In2Al2As3Bi (Pm)

This crystal was derived from In2Al2As3Sb (Pm; itself made from InAs by substitution) by replacing Sb by Bi.

Method
The geometry is from r2SCAN (our DFT code, 500 eV cutoff) under symmetry constraints. Values from PBEsol (our DFT code), the machine-learned potential PET-MAD-S 1.6 and TPSS (VASP) follow a separate relaxation.

Computing times, on virtual CPUs of a shared Intel Xeon (Granite Rapids) server
Method | k-points | One run
r2SCAN (our DFT code) | 5×6×3 | 2.6 min on 1 CPU
r2SCAN (VASP) | 5×6×3 | not given
PBEsol (our DFT code) | 5×6×3 | 2.5 min on 1 CPU
TPSS (VASP) | 5×6×3 | not given
PET-MAD-S 1.6 | n/a | under 1 s on 1 CPU
One run is the wall time to compute the 8-atom cell from scratch, at fixed geometry with those k-points, plus any analysis of its bands, orbitals and charges, which differs between methods.

Spin-orbit coupling is left out of the properties listed below, though the crystal holds Bi.

Structure
The crystal is monoclinic (Pm). Its primitive cell in POSCAR format:
In2Al2As3Bi
1.0
6.0574 0 0.0149
0 4.2843 0
0.0211 0 8.5459
Al As In Bi
2 3 2 1
Direct
0.7625 0.5 0.0105
0.212 0 0.7548
0.9826 0 0.9978
0.0171 0 0.5012
0.5189 0.5 0.2385
0.7615 0.5 0.4927
0.263 0 0.2411
0.4823 0.5 0.7633

Properties
Band gap (eV): r2SCAN gives 0.31, PBEsol gives 0.00, TPSS gives 0.00
Formation energy (eV/atom): r2SCAN gives −0.346, PBEsol gives −0.173, PET-MAD-S 1.6 gives −0.335, TPSS gives −0.187
Volume per atom (Å³): r2SCAN gives 27.72, PBEsol gives 27.54, PET-MAD-S 1.6 gives 27.77, TPSS gives 28.32
Bulk modulus (GPa): r2SCAN gives 58, PBEsol gives 55, PET-MAD-S 1.6 gives 55
Harmonic-mean electron mass (m_e): r2SCAN gives 0.036
Shear modulus (GPa): r2SCAN gives 32, PBEsol gives 28, PET-MAD-S 1.6 gives 27

In r2SCAN the gap is direct; the valence edge is mainly Bi p and As p; the conduction edge is mainly In s and As s. The tight-binding model GFN1-xTB has no result, as it failed a test of convergence.

Stability
At 0 K, PBEsol finds no imaginary vibration at the zone centre.